Relaxed structures: Mg2In3

In Mg2In3, every In atom was replaced by Zn, Ga, Sn or Pb. Each began in the structure of Mg2In3, and the atoms and the lattice relaxed within its symmetry.

Mg2In3 (R-3m), relaxed in PBEsol (our DFT code):
{"group": "R-3m", "cell": {"a": 3.363, "c": 35.879}, "sites": [["In", "3a", 0, 0, 0], ["In", "6c", 0, 0, 0.201], ["Mg", "6c", 0, 0, 0.399]]}

Mg2In3 (R-3m), relaxed in LDA (VASP):
{"group": "R-3m", "cell": {"a": 3.333, "c": 35.177}, "sites": [["In", "3a", 0, 0, 0], ["In", "6c", 0, 0, 0.2012], ["Mg", "6c", 0, 0, 0.3988]]}

Mg2In3 (R-3m), relaxed in HISS (our DFT code):
{"group": "R-3m", "cell": {"a": 3.388, "c": 36.184}, "sites": [["In", "3a", 0, 0, 0], ["In", "6c", 0, 0, 0.2013], ["Mg", "6c", 0, 0, 0.3987]]}

Mg2In3 (R-3m), relaxed in HSE06 (our DFT code):
{"group": "R-3m", "cell": {"a": 3.363, "c": 36.953}, "sites": [["In", "3a", 0, 0, 0], ["In", "6c", 0, 0, 0.202], ["Mg", "6c", 0, 0, 0.398]]}

Mg2In3 (R-3m), relaxed in AM05 (SIESTA):
{"group": "R-3m", "cell": {"a": 3.353, "c": 36.575}, "sites": [["In", "3a", 0, 0, 0], ["In", "6c", 0, 0, 0.2008], ["Mg", "6c", 0, 0, 0.3995]]}

Mg2Zn3 (R-3m), relaxed in r2SCAN (our DFT code):
{"group": "R-3m", "cell": {"a": 3.022, "c": 33.108}, "sites": [["Mg", "6c", 0, 0, 0.4019], ["Zn", "3a", 0, 0, 0], ["Zn", "6c", 0, 0, 0.1967]]}

Mg2Zn3 (R-3m), relaxed in HSE06 (our DFT code):
{"group": "R-3m", "cell": {"a": 3.046, "c": 34.01}, "sites": [["Mg", "6c", 0, 0, 0.401], ["Zn", "3a", 0, 0, 0], ["Zn", "6c", 0, 0, 0.1975]]}

Mg2Ga3 (R-3m), unstable to distortion according to a learned potential, relaxed in r2SCAN (our DFT code):
{"group": "R-3m", "cell": {"a": 3.179, "c": 32.352}, "sites": [["Ga", "3a", 0, 0, 0], ["Ga", "6c", 0, 0, 0.1973], ["Mg", "6c", 0, 0, 0.4007]]}

Mg2Ga3 (R-3m), unstable to distortion according to a learned potential, relaxed in HSE06 (our DFT code):
{"group": "R-3m", "cell": {"a": 3.147, "c": 33.534}, "sites": [["Ga", "3a", 0, 0, 0], ["Ga", "6c", 0, 0, 0.1984], ["Mg", "6c", 0, 0, 0.3994]]}

Mg2Sn3 (R-3m), unstable to distortion according to a learned potential, relaxed in r2SCAN (our DFT code):
{"group": "R-3m", "cell": {"a": 3.345, "c": 38.269}, "sites": [["Mg", "6c", 0, 0, 0.3977], ["Sn", "3a", 0, 0, 0], ["Sn", "6c", 0, 0, 0.2047]]}

Mg2Sn3 (R-3m), unstable to distortion according to a learned potential, relaxed in HSE06 (our DFT code):
{"group": "R-3m", "cell": {"a": 3.372, "c": 37.55}, "sites": [["Mg", "6c", 0, 0, 0.3971], ["Sn", "3a", 0, 0, 0], ["Sn", "6c", 0, 0, 0.2036]]}

Mg2Pb3 (R-3m), relaxed in LDA (VASP):
{"group": "R-3m", "cell": {"a": 3.416, "c": 38.704}, "sites": [["Mg", "6c", 0, 0, 0.3977], ["Pb", "3a", 0, 0, 0], ["Pb", "6c", 0, 0, 0.204]]}

Mg2Pb3 (R-3m), relaxed in r2SCAN (our DFT code):
{"group": "R-3m", "cell": {"a": 3.487, "c": 38.943}, "sites": [["Mg", "6c", 0, 0, 0.397], ["Pb", "3a", 0, 0, 0], ["Pb", "6c", 0, 0, 0.2055]]}

Mg2Pb3 (R-3m), relaxed in r2SCAN-L (VASP):
{"group": "R-3m", "cell": {"a": 3.496, "c": 39.058}, "sites": [["Mg", "6c", 0, 0, 0.3973], ["Pb", "3a", 0, 0, 0], ["Pb", "6c", 0, 0, 0.2055]]}

Mg2Pb3 (R-3m), relaxed in HISS (our DFT code):
{"group": "R-3m", "cell": {"a": 3.55, "c": 37.569}, "sites": [["Mg", "6c", 0, 0, 0.3964], ["Pb", "3a", 0, 0, 0], ["Pb", "6c", 0, 0, 0.2038]]}

Mg2Pb3 (R-3m), relaxed in HSE06 (our DFT code):
{"group": "R-3m", "cell": {"a": 3.557, "c": 37.69}, "sites": [["Mg", "6c", 0, 0, 0.3964], ["Pb", "3a", 0, 0, 0], ["Pb", "6c", 0, 0, 0.2039]]}

Mg2Pb3 (R-3m), relaxed in AM05 (SIESTA):
{"group": "R-3m", "cell": {"a": 3.456, "c": 39.658}, "sites": [["Mg", "6c", 0, 0, 0.3976], ["Pb", "3a", 0, 0, 0], ["Pb", "6c", 0, 0, 0.2043]]}

Mg2Sn3 (R-3m), held on the lattice of Mg2In3, relaxed in PBEsol (our DFT code):
{"group": "R-3m", "cell": {"a": 3.361, "c": 35.906}, "sites": [["Mg", "6c", 0, 0, 0.3988], ["Sn", "3a", 0, 0, 0], ["Sn", "6c", 0, 0, 0.2023]]}

Mg2Sn3 (R-3m), held on the lattice of Mg2In3, relaxed in r2SCAN (our DFT code):
{"group": "R-3m", "cell": {"a": 3.397, "c": 35.719}, "sites": [["Mg", "6c", 0, 0, 0.3983], ["Sn", "3a", 0, 0, 0], ["Sn", "6c", 0, 0, 0.2027]]}

Mg2Sn3 (R-3m), held on the lattice of Mg2In3, relaxed in HSE06 (our DFT code):
{"group": "R-3m", "cell": {"a": 3.363, "c": 36.955}, "sites": [["Mg", "6c", 0, 0, 0.3973], ["Sn", "3a", 0, 0, 0], ["Sn", "6c", 0, 0, 0.2034]]}
